Relaxed structures: TiHfCN

In TiHfCN, one Ti atom in 8 was replaced by V, Mn or Nb. All runs used one cell of 32 atoms, in which the atoms and the lattice relaxed.

V substituting for Ti in TiHfCN (P4/mmm), 1 in 8, relaxed in PBE (VASP):
{"group": "I4/mmm", "cell": {"a": 8.847, "c": 8.996}, "sites": [["C", "8i", 0, 0.2485, 0], ["C", "8j", 0, 0.2505, 0.5], ["Hf", "16n", 0, 0.2491, 0.2492], ["N", "4d", 0, 0.5, 0.25], ["N", "4e", 0, 0, 0.2521], ["N", "8f", 0.25, 0.25, 0.25], ["Ti", "2b", 0, 0, 0.5], ["Ti", "4c", 0, 0.5, 0], ["Ti", "8h", 0.2493, 0.2493, 0], ["V", "2a", 0, 0, 0]]}

Mn substituting for Ti in TiHfCN (P4/mmm), 1 in 8, relaxed in PBE (VASP) (doubtful):
{"group": "I4/mmm", "cell": {"a": 8.839, "c": 8.986}, "sites": [["C", "8i", 0, 0.2498, 0], ["C", "8j", 0, 0.2504, 0.5], ["Hf", "16n", 0, 0.2485, 0.2488], ["Mn", "2a", 0, 0, 0], ["N", "4d", 0, 0.5, 0.25], ["N", "4e", 0, 0, 0.252], ["N", "8f", 0.25, 0.25, 0.25], ["Ti", "2b", 0, 0, 0.5], ["Ti", "4c", 0, 0.5, 0], ["Ti", "8h", 0.249, 0.249, 0]]}

Nb substituting for Ti in TiHfCN (P4/mmm), 1 in 8, relaxed in PBE (VASP):
{"group": "I4/mmm", "cell": {"a": 8.881, "c": 9.019}, "sites": [["C", "8i", 0, 0.2526, 0], ["C", "8j", 0, 0.25, 0.5], ["Hf", "16n", 0, 0.2504, 0.2502], ["N", "4d", 0, 0.5, 0.25], ["N", "4e", 0, 0, 0.2533], ["N", "8f", 0.25, 0.25, 0.25], ["Nb", "2a", 0, 0, 0], ["Ti", "2b", 0, 0, 0.5], ["Ti", "4c", 0, 0.5, 0], ["Ti", "8h", 0.2492, 0.2492, 0.5]]}
